Tetragonal LaScIr from first principles

This crystal was built from LaScRu (P4/nmm) by replacing Ru by Ir.

Structure relaxed by r2SCAN in our DFT code. Relaxed separately: the hybrid HSE06 (our DFT code).

Computing times, on virtual CPUs of a shared AMD EPYC server
Method | k-points | One run
r2SCAN (our DFT code) | 8×8×6 | 62 s on 1 CPU
rSCAN (VASP) | 8×8×6 | not given
HSE06 (our DFT code) | 7×7×5 | 69 s on 4 CPUs
HSE12 (our DFT code) | 7×7×5 | 77 s on 4 CPUs
One run is the wall time to compute the 6-atom cell from scratch, at fixed geometry with those k-points, plus any analysis of its bands, orbitals and charges, which differs between methods.

The plasma energy is the unscreened one, from the bands' slopes on the Fermi surface, which was sampled on a fine grid of its own, and not on the k-mesh. It is not the plasmon's energy, which is shifted by transitions between bands. Among metals that have been measured, Drude fits to optical data mostly come within 10% of such values for simple and noble metals. They are up to about 40% lower for transition metals and their compounds, and lower still for strongly correlated ones. The mean over directions is a root mean square. Spin-orbit coupling can matter with Ir: in tests on metals with 5d elements, it lowered the plasma energy by 5% typically and 17% at most. The product ρλ of resistivity and mean free path follows from the Fermi surface alone, which was sampled on a fine grid of its own, and not on the k-mesh. It assumes one mean free path λ for all electrons, and gives neither ρ nor λ by itself. The smaller it is, the less resistivity a thin film's or wire's surfaces add. As a guide to real films it is rough: among metals that have been measured, fits to resistivity against thickness match it for some, and are larger for most, at times tenfold. The mean over directions is a harmonic one, and can be far from the value in any one direction: here the values in the basal plane and along c differ by a factor of up to 1.6. Spin-orbit coupling can matter with Ir: in tests on W and Pt, it raised ρλ by 10 to 25%. HSE06 tends to make a metal's bands too wide and its moments too large, so a GGA is often nearer to measurement.

The crystal is tetragonal (P4/nmm). Its primitive cell in JSON:
{"lattice_angstrom": [[4.6323, 0.0, 0.0], [0.0, 4.6323, 0.0], [0.0, 0.0, 6.6676]], "species": ["Sc", "Sc", "Ir", "Ir", "La", "La"], "fractional": [[0.0, 0.0, 0.0], [0.5, 0.5, 0.0], [0.5, 0.0, 0.7772], [0.0, 0.5, 0.2228], [0.5, 0.0, 0.3734], [0.0, 0.5, 0.6266]]}

Property | Method and value
Formation energy (eV/atom) | r2SCAN gives −0.780, HSE06 gives −0.774
Volume per atom (Å³) | r2SCAN gives 23.85, HSE06 gives 23.96
Drude plasma energy (mean over directions), in eV | r2SCAN gives 4.30
Resistivity times mean free path, ρλ (mean over directions), in 10⁻¹⁶ Ω m² | r2SCAN gives 10.9

It has no band gap in r2SCAN. It has none in HSE06 or HSE12 either. WC in the program GPAW has no result, as it didn't converge within the allowed steps.

At 0 K, PBEsol in our DFT code finds almost no stiffness against one strain.